Relaxed structures: GaAlB3N5

Biaxial strain was applied to GaAlB3N5 in the (11-20) plane. Positive strain is tensile. Indices refer to the conventional cell of the ordered crystal (R3m). The atoms and the rest of the lattice relaxed, so that the only stress is the imposed one.

GaAlB3N5 (R3m), -1.5% biaxial strain in the (11-20) plane, relaxed in PBEsol (VASP):
{"group": "Cm", "cell": {"a": 4.778, "b": 2.825, "c": 11.463, "beta": 97.99}, "sites": [["Al", "2a", 0.2923, 0.5, 0.3832], ["B", "2a", 0.0008, 0, 0.9973], ["B", "2a", 0.1087, 0.5, 0.8186], ["B", "2a", 0.3933, 0, 0.1757], ["Ga", "2a", 0.2013, 0, 0.6135], ["N", "2a", 0.0632, 0.5, 0.6874], ["N", "2a", 0.1513, 0, 0.449], ["N", "2a", 0.2385, 0.5, 0.2197], ["N", "2a", 0.3462, 0, 0.0419], ["N", "2a", 0.4544, 0.5, 0.8638]]}

GaAlB3N5 (R3m), -0.75% biaxial strain in the (11-20) plane, relaxed in PBEsol (VASP):
{"group": "Cm", "cell": {"a": 4.814, "b": 2.812, "c": 11.55, "beta": 97.99}, "sites": [["Al", "2a", 0.2933, 0.5, 0.3832], ["B", "2a", 0.1076, 0.5, 0.8185], ["B", "2a", 0.3924, 0, 0.1754], ["B", "2a", 0.4999, 0.5, 0.997], ["Ga", "2a", 0.2031, 0, 0.6135], ["N", "2a", 0.0631, 0.5, 0.6876], ["N", "2a", 0.1504, 0, 0.4492], ["N", "2a", 0.2389, 0.5, 0.2197], ["N", "2a", 0.3467, 0, 0.0419], ["N", "2a", 0.4546, 0.5, 0.8639]]}

GaAlB3N5 (R3m), +0.75% biaxial strain in the (11-20) plane, relaxed in PBEsol (VASP):
{"group": "Cm", "cell": {"a": 4.887, "b": 2.789, "c": 11.725, "beta": 97.99}, "sites": [["Al", "2a", 0.2041, 0, 0.6167], ["B", "2a", 0.0022, 0, 0.0034], ["B", "2a", 0.1088, 0.5, 0.8252], ["B", "2a", 0.3959, 0, 0.1818], ["Ga", "2a", 0.2946, 0.5, 0.3863], ["N", "2a", 0.0453, 0, 0.1359], ["N", "2a", 0.1518, 0.5, 0.958], ["N", "2a", 0.2585, 0, 0.7803], ["N", "2a", 0.3504, 0.5, 0.5504], ["N", "2a", 0.4383, 0, 0.312]]}

GaAlB3N5 (R3m), +1.5% biaxial strain in the (11-20) plane, relaxed in PBEsol (VASP):
{"group": "Cm", "cell": {"a": 4.923, "b": 2.778, "c": 11.812, "beta": 97.99}, "sites": [["Al", "2a", 0.2025, 0, 0.6167], ["B", "2a", 0.0037, 0, 0.0036], ["B", "2a", 0.1092, 0.5, 0.8255], ["B", "2a", 0.3984, 0, 0.182], ["Ga", "2a", 0.2942, 0.5, 0.3861], ["N", "2a", 0.0453, 0, 0.1358], ["N", "2a", 0.1505, 0.5, 0.958], ["N", "2a", 0.2562, 0, 0.7803], ["N", "2a", 0.3503, 0.5, 0.5502], ["N", "2a", 0.4396, 0, 0.3118]]}

GaAlB3N5 (R3m), +1.5% biaxial strain in the (11-20) plane, other dimensions held, relaxed in PBEsol (VASP):
{"group": "Cm", "cell": {"a": 4.923, "b": 2.8, "c": 11.812, "beta": 97.99}, "sites": [["Al", "2a", 0.2035, 0, 0.6164], ["B", "2a", 0.0029, 0, 0.0037], ["B", "2a", 0.109, 0.5, 0.8255], ["B", "2a", 0.397, 0, 0.1821], ["Ga", "2a", 0.2946, 0.5, 0.386], ["N", "2a", 0.0453, 0, 0.1359], ["N", "2a", 0.1512, 0.5, 0.958], ["N", "2a", 0.2574, 0, 0.7802], ["N", "2a", 0.3502, 0.5, 0.5502], ["N", "2a", 0.4389, 0, 0.312]]}
